Relaxed structures: Pd2Si

Biaxial strain was applied to Pd2Si in the (10-10) plane. Positive strain is tensile. The atoms and the rest of the lattice relaxed, so that the only stress is the imposed one.

Pd2Si (P-62m), relaxed in r2SCAN+rVV10:
{"group": "P-62m", "cell": {"a": 6.462, "c": 3.475}, "sites": [["Pd", "3f", 0, 0.6061, 0], ["Pd", "3g", 0, 0.2643, 0.5], ["Si", "1a", 0, 0, 0], ["Si", "2d", "1/3", "2/3", 0.5]]}

Pd2Si (P-62m), relaxed in HISS:
{"group": "P-62m", "cell": {"a": 6.472, "c": 3.437}, "sites": [["Pd", "3f", 0, 0.6051, 0], ["Pd", "3g", 0, 0.2641, 0.5], ["Si", "1a", 0, 0, 0], ["Si", "2d", "1/3", "2/3", 0.5]]}

Pd2Si (P-62m), -2% biaxial strain in the (10-10) plane, relaxed in r2SCAN:
{"group": "Amm2", "cell": {"a": 3.431, "b": 11.517, "c": 6.341}, "sites": [["Pd", "2a", 0, 0, 0.6072], ["Pd", "2b", 0.5, 0, 0.2633], ["Pd", "4d", 0, 0.1948, 0.2033], ["Pd", "4e", 0.5, 0.1333, 0.8665], ["Si", "2a", 0, 0, 0.9972], ["Si", "4e", 0.5, 0.1675, 0.4964]]}

Pd2Si (P-62m), -2% biaxial strain in the (10-10) plane, relaxed in PBEsol:
{"group": "Amm2", "cell": {"a": 3.377, "b": 11.506, "c": 6.338}, "sites": [["Pd", "2a", 0, 0, 0.6081], ["Pd", "2b", 0.5, 0, 0.2644], ["Pd", "4d", 0, 0.1949, 0.2019], ["Pd", "4e", 0.5, 0.1339, 0.8664], ["Si", "2a", 0, 0, 0.997], ["Si", "4e", 0.5, 0.1673, 0.497]]}

Pd2Si (P-62m), -2% biaxial strain in the (10-10) plane, relaxed in r2SCAN+rVV10:
{"group": "Amm2", "cell": {"a": 3.406, "b": 11.498, "c": 6.333}, "sites": [["Pd", "2a", 0, 0, 0.6072], ["Pd", "2b", 0.5, 0, 0.2635], ["Pd", "4d", 0, 0.1949, 0.2028], ["Pd", "4e", 0.5, 0.1334, 0.8666], ["Si", "2a", 0, 0, 0.9971], ["Si", "4e", 0.5, 0.1674, 0.4967]]}

Pd2Si (P-62m), -2% biaxial strain in the (10-10) plane, relaxed in HSE06:
{"group": "Amm2", "cell": {"a": 3.389, "b": 11.531, "c": 6.352}, "sites": [["Pd", "2a", 0, 0, 0.6071], ["Pd", "2b", 0.5, 0, 0.2629], ["Pd", "4d", 0, 0.195, 0.2036], ["Pd", "4e", 0.5, 0.1336, 0.8663], ["Si", "2a", 0, 0, 0.9965], ["Si", "4e", 0.5, 0.1672, 0.4969]]}

Pd2Si (P-62m), -2% biaxial strain in the (10-10) plane, relaxed in HISS:
{"group": "Amm2", "cell": {"a": 3.368, "b": 11.511, "c": 6.343}, "sites": [["Pd", "2a", 0, 0, 0.6065], ["Pd", "2b", 0.5, 0, 0.2623], ["Pd", "4d", 0, 0.1953, 0.204], ["Pd", "4e", 0.5, 0.1333, 0.8665], ["Si", "2a", 0, 0, 0.9962], ["Si", "4e", 0.5, 0.1672, 0.4971]]}

Pd2Si (P-62m), -1% biaxial strain in the (10-10) plane, relaxed in r2SCAN:
{"group": "Amm2", "cell": {"a": 3.466, "b": 11.365, "c": 6.406}, "sites": [["Pd", "2a", 0, 0, 0.6066], ["Pd", "2b", 0.5, 0, 0.2637], ["Pd", "4d", 0, 0.1956, 0.2006], ["Pd", "4e", 0.5, 0.1326, 0.867], ["Si", "2a", 0, 0, 0.9986], ["Si", "4e", 0.5, 0.1672, 0.4979]]}

Pd2Si (P-62m), -1% biaxial strain in the (10-10) plane, relaxed in PBEsol:
{"group": "Amm2", "cell": {"a": 3.411, "b": 11.354, "c": 6.403}, "sites": [["Pd", "2a", 0, 0, 0.6072], ["Pd", "2b", 0.5, 0, 0.2647], ["Pd", "4d", 0, 0.1957, 0.1997], ["Pd", "4e", 0.5, 0.1331, 0.8668], ["Si", "2a", 0, 0, 0.9985], ["Si", "4e", 0.5, 0.1671, 0.4983]]}

Pd2Si (P-62m), -1% biaxial strain in the (10-10) plane, relaxed in r2SCAN+rVV10:
{"group": "Amm2", "cell": {"a": 3.441, "b": 11.347, "c": 6.398}, "sites": [["Pd", "2a", 0, 0, 0.6065], ["Pd", "2b", 0.5, 0, 0.2639], ["Pd", "4d", 0, 0.1958, 0.2003], ["Pd", "4e", 0.5, 0.1327, 0.8671], ["Si", "2a", 0, 0, 0.9986], ["Si", "4e", 0.5, 0.1671, 0.4981]]}

Pd2Si (P-62m), -1% biaxial strain in the (10-10) plane, relaxed in HSE06:
{"group": "Amm2", "cell": {"a": 3.423, "b": 11.379, "c": 6.417}, "sites": [["Pd", "2a", 0, 0, 0.6063], ["Pd", "2b", 0.5, 0, 0.2637], ["Pd", "4d", 0, 0.196, 0.2007], ["Pd", "4e", 0.5, 0.1328, 0.8669], ["Si", "2a", 0, 0, 0.9983], ["Si", "4e", 0.5, 0.167, 0.4982]]}

Pd2Si (P-62m), -1% biaxial strain in the (10-10) plane, relaxed in HISS:
{"group": "Amm2", "cell": {"a": 3.403, "b": 11.36, "c": 6.407}, "sites": [["Pd", "2a", 0, 0, 0.6057], ["Pd", "2b", 0.5, 0, 0.2632], ["Pd", "4d", 0, 0.1963, 0.201], ["Pd", "4e", 0.5, 0.1326, 0.8671], ["Si", "2a", 0, 0, 0.9982], ["Si", "4e", 0.5, 0.167, 0.4983]]}

Pd2Si (P-62m), +1% biaxial strain in the (10-10) plane, relaxed in r2SCAN:
{"group": "Amm2", "cell": {"a": 3.536, "b": 11.054, "c": 6.536}, "sites": [["Pd", "2a", 0, 0, 0.6065], ["Pd", "2b", 0.5, 0, 0.2653], ["Pd", "4d", 0, 0.1989, 0.1917], ["Pd", "4e", 0.5, 0.132, 0.869], ["Si", "2a", 0, 0, 0.0015], ["Si", "4e", 0.5, 0.1659, 0.5027]]}

Pd2Si (P-62m), +1% biaxial strain in the (10-10) plane, relaxed in PBEsol:
{"group": "Amm2", "cell": {"a": 3.48, "b": 11.053, "c": 6.532}, "sites": [["Pd", "2a", 0, 0, 0.6062], ["Pd", "2b", 0.5, 0, 0.2656], ["Pd", "4d", 0, 0.1982, 0.193], ["Pd", "4e", 0.5, 0.1322, 0.8683], ["Si", "2a", 0, 0, 0.0014], ["Si", "4e", 0.5, 0.1661, 0.5021]]}

Pd2Si (P-62m), +1% biaxial strain in the (10-10) plane, relaxed in r2SCAN+rVV10:
{"group": "Amm2", "cell": {"a": 3.51, "b": 11.04, "c": 6.527}, "sites": [["Pd", "2a", 0, 0, 0.6062], ["Pd", "2b", 0.5, 0, 0.2651], ["Pd", "4d", 0, 0.1987, 0.1924], ["Pd", "4e", 0.5, 0.132, 0.8688], ["Si", "2a", 0, 0, 0.0014], ["Si", "4e", 0.5, 0.1659, 0.5025]]}

Pd2Si (P-62m), +1% biaxial strain in the (10-10) plane, relaxed in HSE06:
{"group": "Amm2", "cell": {"a": 3.493, "b": 11.077, "c": 6.547}, "sites": [["Pd", "2a", 0, 0, 0.6055], ["Pd", "2b", 0.5, 0, 0.2655], ["Pd", "4d", 0, 0.1988, 0.1926], ["Pd", "4e", 0.5, 0.132, 0.8687], ["Si", "2a", 0, 0, 0.0016], ["Si", "4e", 0.5, 0.1661, 0.5023]]}

Pd2Si (P-62m), +1% biaxial strain in the (10-10) plane, relaxed in HISS:
{"group": "Amm2", "cell": {"a": 3.471, "b": 11.06, "c": 6.537}, "sites": [["Pd", "2a", 0, 0, 0.6049], ["Pd", "2b", 0.5, 0, 0.2652], ["Pd", "4d", 0, 0.1991, 0.193], ["Pd", "4e", 0.5, 0.1317, 0.8689], ["Si", "2a", 0, 0, 0.0017], ["Si", "4e", 0.5, 0.1661, 0.5022]]}

Pd2Si (P-62m), +2% biaxial strain in the (10-10) plane, relaxed in r2SCAN:
{"group": "Amm2", "cell": {"a": 3.571, "b": 10.911, "c": 6.6}, "sites": [["Pd", "2a", 0, 0, 0.6072], ["Pd", "2b", 0.5, 0, 0.2663], ["Pd", "4d", 0, 0.2012, 0.1859], ["Pd", "4e", 0.5, 0.1321, 0.8702], ["Si", "2a", 0, 0, 0.0028], ["Si", "4e", 0.5, 0.1649, 0.5058]]}

Pd2Si (P-62m), +2% biaxial strain in the (10-10) plane, relaxed in PBEsol:
{"group": "Amm2", "cell": {"a": 3.514, "b": 10.909, "c": 6.597}, "sites": [["Pd", "2a", 0, 0, 0.6064], ["Pd", "2b", 0.5, 0, 0.2661], ["Pd", "4d", 0, 0.2001, 0.1886], ["Pd", "4e", 0.5, 0.1322, 0.8693], ["Si", "2a", 0, 0, 0.0027], ["Si", "4e", 0.5, 0.1652, 0.5046]]}

Pd2Si (P-62m), +2% biaxial strain in the (10-10) plane, relaxed in r2SCAN+rVV10:
{"group": "Amm2", "cell": {"a": 3.545, "b": 10.899, "c": 6.591}, "sites": [["Pd", "2a", 0, 0, 0.6067], ["Pd", "2b", 0.5, 0, 0.2659], ["Pd", "4d", 0, 0.2009, 0.1871], ["Pd", "4e", 0.5, 0.132, 0.8699], ["Si", "2a", 0, 0, 0.0027], ["Si", "4e", 0.5, 0.165, 0.5053]]}

Pd2Si (P-62m), +2% biaxial strain in the (10-10) plane, relaxed in HSE06:
{"group": "Amm2", "cell": {"a": 3.527, "b": 10.932, "c": 6.611}, "sites": [["Pd", "2a", 0, 0, 0.6059], ["Pd", "2b", 0.5, 0, 0.2666], ["Pd", "4d", 0, 0.2008, 0.1874], ["Pd", "4e", 0.5, 0.1321, 0.8697], ["Si", "2a", 0, 0, 0.0029], ["Si", "4e", 0.5, 0.1652, 0.5051]]}

Pd2Si (P-62m), +2% biaxial strain in the (10-10) plane, relaxed in HISS:
{"group": "Amm2", "cell": {"a": 3.506, "b": 10.918, "c": 6.601}, "sites": [["Pd", "2a", 0, 0, 0.6052], ["Pd", "2b", 0.5, 0, 0.2664], ["Pd", "4d", 0, 0.201, 0.1878], ["Pd", "4e", 0.5, 0.1319, 0.8699], ["Si", "2a", 0, 0, 0.003], ["Si", "4e", 0.5, 0.1653, 0.5049]]}

Pd2Si (P-62m), +2% biaxial strain in the (10-10) plane, other dimensions held, relaxed in r2SCAN:
{"group": "Amm2", "cell": {"a": 3.571, "b": 11.208, "c": 6.6}, "sites": [["Pd", "2a", 0, 0, 0.6081], ["Pd", "2b", 0.5, 0, 0.2665], ["Pd", "4d", 0, 0.1984, 0.1903], ["Pd", "4e", 0.5, 0.1323, 0.8687], ["Si", "2a", 0, 0, 0.0015], ["Si", "4e", 0.5, 0.1661, 0.5029]]}

Pd2Si (P-62m), +2% biaxial strain in the (10-10) plane, other dimensions held, relaxed in PBEsol:
{"group": "Amm2", "cell": {"a": 3.514, "b": 11.202, "c": 6.597}, "sites": [["Pd", "2a", 0, 0, 0.6075], ["Pd", "2b", 0.5, 0, 0.2665], ["Pd", "4d", 0, 0.1977, 0.1921], ["Pd", "4e", 0.5, 0.1325, 0.8681], ["Si", "2a", 0, 0, 0.0014], ["Si", "4e", 0.5, 0.1662, 0.5021]]}

Pd2Si (P-62m), +2% biaxial strain in the (10-10) plane, other dimensions held, relaxed in r2SCAN+rVV10:
{"group": "Amm2", "cell": {"a": 3.545, "b": 11.193, "c": 6.591}, "sites": [["Pd", "2a", 0, 0, 0.6076], ["Pd", "2b", 0.5, 0, 0.2662], ["Pd", "4d", 0, 0.1983, 0.1912], ["Pd", "4e", 0.5, 0.1323, 0.8686], ["Si", "2a", 0, 0, 0.0014], ["Si", "4e", 0.5, 0.1661, 0.5025]]}

Pd2Si (P-62m), +2% biaxial strain in the (10-10) plane, other dimensions held, relaxed in HSE06:
{"group": "Amm2", "cell": {"a": 3.527, "b": 11.227, "c": 6.611}, "sites": [["Pd", "2a", 0, 0, 0.6067], ["Pd", "2b", 0.5, 0, 0.2665], ["Pd", "4d", 0, 0.1984, 0.1917], ["Pd", "4e", 0.5, 0.1322, 0.8685], ["Si", "2a", 0, 0, 0.0016], ["Si", "4e", 0.5, 0.1662, 0.5024]]}

Pd2Si (P-62m), +2% biaxial strain in the (10-10) plane, other dimensions held, relaxed in HISS:
{"group": "Amm2", "cell": {"a": 3.506, "b": 11.21, "c": 6.601}, "sites": [["Pd", "2a", 0, 0, 0.6059], ["Pd", "2b", 0.5, 0, 0.266], ["Pd", "4d", 0, 0.1988, 0.1921], ["Pd", "4e", 0.5, 0.1319, 0.8688], ["Si", "2a", 0, 0, 0.0017], ["Si", "4e", 0.5, 0.1663, 0.5023]]}
